Relaxed structures: CaNiO2

Hydrostatic pressure was applied to CaNiO2. The atoms and the lattice relaxed at each pressure.

CaNiO2 (P4/mmm), at 4 GPa, spin-polarized, relaxed in r2SCAN (VASP):
{"group": "P4/mmm", "cell": {"a": 3.738, "c": 3.158}, "sites": [["Ca", "1a", 0, 0, 0], ["Ni", "1d", 0.5, 0.5, 0.5], ["O", "2e", 0, 0.5, 0.5]]}

CaNiO2 (P4/mmm), at 4 GPa, spin-polarized, relaxed in PBEsol (VASP):
{"group": "P4/mmm", "cell": {"a": 3.719, "c": 3.132}, "sites": [["Ca", "1a", 0, 0, 0], ["Ni", "1d", 0.5, 0.5, 0.5], ["O", "2e", 0, 0.5, 0.5]]}

CaNiO2 (P4/mmm), at 8 GPa, spin-polarized, relaxed in r2SCAN (VASP):
{"group": "P4/mmm", "cell": {"a": 3.712, "c": 3.118}, "sites": [["Ca", "1a", 0, 0, 0], ["Ni", "1d", 0.5, 0.5, 0.5], ["O", "2e", 0, 0.5, 0.5]]}

CaNiO2 (P4/mmm), at 8 GPa, spin-polarized, relaxed in PBEsol (VASP):
{"group": "P4/mmm", "cell": {"a": 3.699, "c": 3.086}, "sites": [["Ca", "1a", 0, 0, 0], ["Ni", "1d", 0.5, 0.5, 0.5], ["O", "2e", 0, 0.5, 0.5]]}

CaNiO2 (P4/mmm), at 12 GPa, spin-polarized, relaxed in r2SCAN (VASP):
{"group": "P4/mmm", "cell": {"a": 3.695, "c": 3.077}, "sites": [["Ca", "1a", 0, 0, 0], ["Ni", "1d", 0.5, 0.5, 0.5], ["O", "2e", 0, 0.5, 0.5]]}

CaNiO2 (P4/mmm), at 12 GPa, spin-polarized, relaxed in PBEsol (VASP):
{"group": "P4/mmm", "cell": {"a": 3.682, "c": 3.044}, "sites": [["Ca", "1a", 0, 0, 0], ["Ni", "1d", 0.5, 0.5, 0.5], ["O", "2e", 0, 0.5, 0.5]]}
